Relaxed structures: In2AlP2As

In In2AlP2As, one As atom in 4 was replaced by Ge or Te. All runs used one cell of 24 atoms, in which the atoms and the lattice relaxed.

Ge substituting for As in In2AlP2As (P3m1), 1 in 4, spin-polarized, relaxed in r2SCAN:
{"group": "P3m1", "cell": {"a": 8.193, "c": 10.216}, "sites": [["Al", "1c", "2/3", "1/3", 0.0033], ["Al", "3d", 0.1674, 0.3347, 0.0006], ["As", "3d", 0.5012, 0.0025, 0.5798], ["Ge", "1a", 0, 0, 0.5743], ["In", "1a", 0, 0, 0.3211], ["In", "1b", "1/3", "2/3", 0.6788], ["In", "3d", 0.0009, 0.5005, 0.3212], ["In", "3d", 0.3282, 0.1641, 0.6847], ["P", "1b", "1/3", "2/3", 0.93], ["P", "1c", "2/3", "1/3", 0.2345], ["P", "3d", 0.1669, 0.3339, 0.2312], ["P", "3d", 0.3345, 0.1673, 0.9351]]}

Ge substituting for As in In2AlP2As (P3m1), 1 in 4, spin-polarized, relaxed in PBE:
{"group": "P3m1", "cell": {"a": 8.264, "c": 10.306}, "sites": [["Al", "1c", "2/3", "1/3", 0.0034], ["Al", "3d", 0.1675, 0.3349, 0.0006], ["As", "3d", 0.5014, 0.0029, 0.5798], ["Ge", "1a", 0, 0, 0.5738], ["In", "1a", 0, 0, 0.3197], ["In", "1b", "1/3", "2/3", 0.6791], ["In", "3d", 0.0009, 0.5005, 0.3204], ["In", "3d", 0.3278, 0.1639, 0.6857], ["P", "1b", "1/3", "2/3", 0.9304], ["P", "1c", "2/3", "1/3", 0.234], ["P", "3d", 0.167, 0.334, 0.2307], ["P", "3d", 0.3345, 0.1672, 0.9361]]}

Te substituting for As in In2AlP2As (P3m1), 1 in 4, relaxed in r2SCAN:
{"group": "P3m1", "cell": {"a": 8.297, "c": 10.235}, "sites": [["Al", "1c", "2/3", "1/3", 0.0036], ["Al", "3d", 0.1684, 0.3368, 0.999], ["As", "3d", 0.0036, 0.5018, 0.5801], ["In", "1a", 0, 0, 0.2913], ["In", "1b", "1/3", "2/3", 0.6848], ["In", "3d", 0.3561, 0.1781, 0.6901], ["In", "3d", 0.5011, 0.0023, 0.3206], ["P", "1b", "1/3", "2/3", 0.9338], ["P", "1c", "2/3", "1/3", 0.2345], ["P", "3d", 0.17, 0.3399, 0.2307], ["P", "3d", 0.3337, 0.1668, 0.9386], ["Te", "1a", 0, 0, 0.5744]]}

Te substituting for As in In2AlP2As (P3m1), 1 in 4, relaxed in PBE:
{"group": "P3m1", "cell": {"a": 8.374, "c": 10.33}, "sites": [["Al", "1c", "2/3", "1/3", 0.0031], ["Al", "3d", 0.1682, 0.3364, 0.9989], ["As", "3d", 0.004, 0.502, 0.5799], ["In", "1a", 0, 0, 0.2925], ["In", "1b", "1/3", "2/3", 0.6858], ["In", "3d", 0.3568, 0.1784, 0.6906], ["In", "3d", 0.5011, 0.0022, 0.3195], ["P", "1b", "1/3", "2/3", 0.9348], ["P", "1c", "2/3", "1/3", 0.2335], ["P", "3d", 0.1697, 0.3393, 0.23], ["P", "3d", 0.3338, 0.1669, 0.9393], ["Te", "1a", 0, 0, 0.5755]]}
